Computed properties of Y2ScAlO6 (R-3)

The starting structure is that of LaAlO3 (R-3c), with half of the Al replaced by Sc and La replaced by Y in one ordered arrangement.

Method
Quantum ESPRESSO relaxed the cell in PBEsol, with GBRV 1.5 ultrasoft PBEsol pseudopotentials, cutoffs of 40 Ry for the orbitals and 320 Ry for the density, and Gaussian smearing of 0.02 eV. A copy was also relaxed with the machine-learned potential MACE-MPA-0.

Computing times, on virtual CPUs of a shared server
Method | k-points | One run
PBEsol (Quantum ESPRESSO) | 6×6×6 | 3 min on 2 CPUs
MACE-MPA-0 | n/a | under 1 s on 1 CPU
One run is the wall time to compute the 10-atom cell from scratch, at fixed geometry with those k-points, plus any analysis of its bands, orbitals and charges, which differs between methods.

Structure
data_Y2ScAlO6
_symmetry_space_group_name_H-M 'R-3'
_symmetry_Int_Tables_number 148
_cell_length_a 5.464
_cell_length_b 5.464
_cell_length_c 13.038
_cell_angle_alpha 90
_cell_angle_beta 90
_cell_angle_gamma 120
loop_
_atom_site_label
_atom_site_fract_x
_atom_site_fract_y
_atom_site_fract_z
O1 0.2509 0.3087 0.0848
Al1 0 0 0
Sc1 0 0 0.5
Y1 0 0 0.2338

Y has 6 O at 2.22 to 2.49 Å; Sc has 6 O at 2.07 Å; Al has 6 O at 1.91 Å.

Stability
At 0 K, PBEsol finds no imaginary vibration at the zone centre.

Properties
Property | PBEsol | MACE-MPA-0
Band gap (eV) | 4.42 | n/a
Formation energy (eV/atom) | −3.490 | −3.510
Volume per atom (Å³) | 11.24 | 11.69
Bulk modulus (GPa) | 155 | 143
Harmonic-mean electron mass (m_e) | 0.842 | n/a
Harmonic-mean hole mass (m_e) | 0.97 | n/a
Shear modulus (GPa) | 79 | 75
Debye temperature from elasticity (K) | 584 | 571
Highest TO phonon at Γ (cm⁻¹) | 715 | 679

In PBEsol the gap is direct; the valence edge is mainly O p; the conduction edge is mainly Sc d and Y d.